Relaxed structures: PtNi2TeO6

A uniaxial stress strained PtNi2TeO6 along [11-20]. Positive strain is tensile. Indices refer to the conventional cell of the ordered crystal (R3). The atoms and the rest of the lattice relaxed, so that the only stress is the imposed one.

PtNi2TeO6 (R3), -0.8% uniaxial strain along [11-20], spin-polarized, relaxed in PBE (VASP):
10
Lattice="2.6515 -1.5441 4.6848 0.0006 3.0992 4.6881 -2.6505 -1.5442 4.6842" pbc="T T T"
Te -0.001 0.004 3.892
O 0.817 -1.339 5.448
O -1.572 -0.041 5.455
O 0.746 1.391 5.451
Pt 0 0.004 6.784
O -0.618 -1.658 7.801
O 1.742 0.302 7.806
O -1.109 1.381 7.804
Ni 0.001 0.01 11.091
Ni 0.003 0.005 13.932

PtNi2TeO6 (R3), -1.6% uniaxial strain along [11-20], spin-polarized, relaxed in PBE (VASP):
10
Lattice="2.6302 -1.5443 4.7009 0.0006 3.1126 4.7085 -2.6291 -1.5444 4.7002" pbc="T T T"
Te -0.003 0.009 3.911
O 0.808 -1.338 5.468
O -1.573 -0.037 5.482
O 0.744 1.397 5.473
Pt 0 0.01 6.806
O -0.617 -1.654 7.826
O 1.735 0.314 7.834
O -1.09 1.393 7.831
Ni 0.001 0.022 11.134
Ni 0.005 0.012 13.983

PtNi2TeO6 (R3), -2.4% uniaxial strain along [11-20], spin-polarized, relaxed in PBE (VASP):
10
Lattice="2.6088 -1.545 4.7171 0.0007 3.1259 4.7286 -2.6076 -1.5451 4.7163" pbc="T T T"
Te -0.005 0.013 3.93
O 0.798 -1.338 5.486
O -1.574 -0.033 5.509
O 0.74 1.403 5.493
Pt 0.001 0.014 6.827
O -0.613 -1.65 7.851
O 1.727 0.325 7.863
O -1.071 1.405 7.858
Ni 0.001 0.034 11.176
Ni 0.007 0.018 14.034

PtNi2TeO6 (R3), -2.4% uniaxial strain along [11-20], other dimensions held, spin-polarized, relaxed in PBE (VASP):
10
Lattice="2.6082 -1.5429 4.6694 0 3.0858 4.6694 -2.6082 -1.5429 4.6694" pbc="T T T"
Te -0.004 0.003 3.866
O 0.8 -1.35 5.429
O -1.572 -0.042 5.443
O 0.741 1.385 5.433
Pt 0 -0.002 6.756
O -0.607 -1.658 7.776
O 1.723 0.302 7.783
O -1.085 1.369 7.781
Ni 0 0.004 11.043
Ni 0.003 -0.012 13.891
